Tetragonal La2MnIr3P4 from first principles

The starting structure is a calculated one from the Alexandria database (agm004537173).

Method
We optimised the atoms and lattice with plane-wave r2SCAN in our DFT code, keeping the symmetry. For comparison we relaxed it with the hybrid HSE06 (our DFT code), PBEsol (our DFT code) and the machine-learned potential MACE-MPA-0.

Computing times, on virtual CPUs of a shared AMD EPYC server
Method | k-points | One run
r2SCAN (our DFT code) | 8×8×3 | 64 s on 1 CPU
r2SCAN (VASP) | 8×8×3 | not given
PBEsol (our DFT code) | 8×8×3 | 33 s on 1 CPU
SCAN+rVV10 (VASP) | 8×8×3 | not given
r2SCAN+SOC (VASP) | 8×8×3 | not given
HSE12s (our DFT code) | 8×8×3 | 2.2 min on 6 CPUs
HSE06 (our DFT code) | 8×8×3 | 85 s on 8 CPUs
MACE-MPA-0 | n/a | under 1 s on 1 CPU
PBEsol+DMFT (w2dynamics) | 8×8×4 | not given
One run is the wall time to compute the 10-atom cell from scratch, at fixed geometry with those k-points, plus any analysis of its bands, orbitals and charges, which differs between methods. DMFT's k-points and times are for primitive cells, which can have fewer atoms, and one run covers its bands and all the iterations of its loop.

The properties listed below are for a state with no moment on Mn. Bulk La2MnIr3P4 was computed without spin, since parallel spins gain little or nothing in it. At its relaxed geometry under PBEsol, an antiparallel start keeps its moments and ends about 10 meV per magnetic atom lower, which may be the k-mesh's error, so whether it is magnetic is left open. The formation energy's elemental references include antiferromagnetic fcc Mn and orthorhombic P. HSE06 tends to make a metal's bands too wide and its moments too large, so a GGA is often nearer to measurement. The density of states is a broadened average over interpolated bands, and can be 20% or more from the value at the Fermi level itself.

Structure
The crystal is tetragonal (P-4m2). Its primitive cell in fractional coordinates:
a, b, c = 4.198, 4.198, 9.523 Å; α, β, γ = 90°, 90°, 90°
P 0.5 0.5 0.5
P 0 0 0.5
P 0 0.5 0.8779
P 0.5 0 0.1221
Mn 0 0 0
La 0 0.5 0.257
La 0.5 0 0.743
Ir 0.5 0.5 0
Ir 0 0.5 0.6124
Ir 0.5 0 0.3876

Properties
Property | r2SCAN | HSE06 | PBEsol | MACE-MPA-0
Formation energy (eV/atom) | −1.041 | −0.969 | −1.050 | −1.009
Volume per atom (Å³) | 16.78 | 16.51 | 16.36 | 17.15
Bulk modulus (GPa) | n/a | n/a | 181 | 129
Density of states at E_F (states/eV per atom) | 0.41 | 0.28 | 0.48 | n/a
Shear modulus (GPa) | n/a | n/a | 87 | 57
Debye temperature from elasticity (K) | n/a | n/a | 377 | 308
Highest phonon at Γ (cm⁻¹) | n/a | 388 | 381 | 259

It has no band gap in r2SCAN. It has none in HSE12s or HSE06 either. The hybrid HSE06 in the program VASP has no result, as it failed a test of convergence. Dynamical mean-field theory (PBEsol+DMFT in w2dynamics; U = 6 eV and J = 0.76 eV on Mn d; a static U of 2 eV on P p; no 4f states) describes the paramagnet at 600 K. Such results depend on U and J, and some true Mott insulators stay metals. The paramagnet is a metal whose quasiparticles are damped, so its mass enhancement is rough. It has a mass enhancement of 1.8 and unscreened d moments of up to 1.6 μB.

Stability
At 0 K, PBEsol finds no imaginary vibration at the zone centre.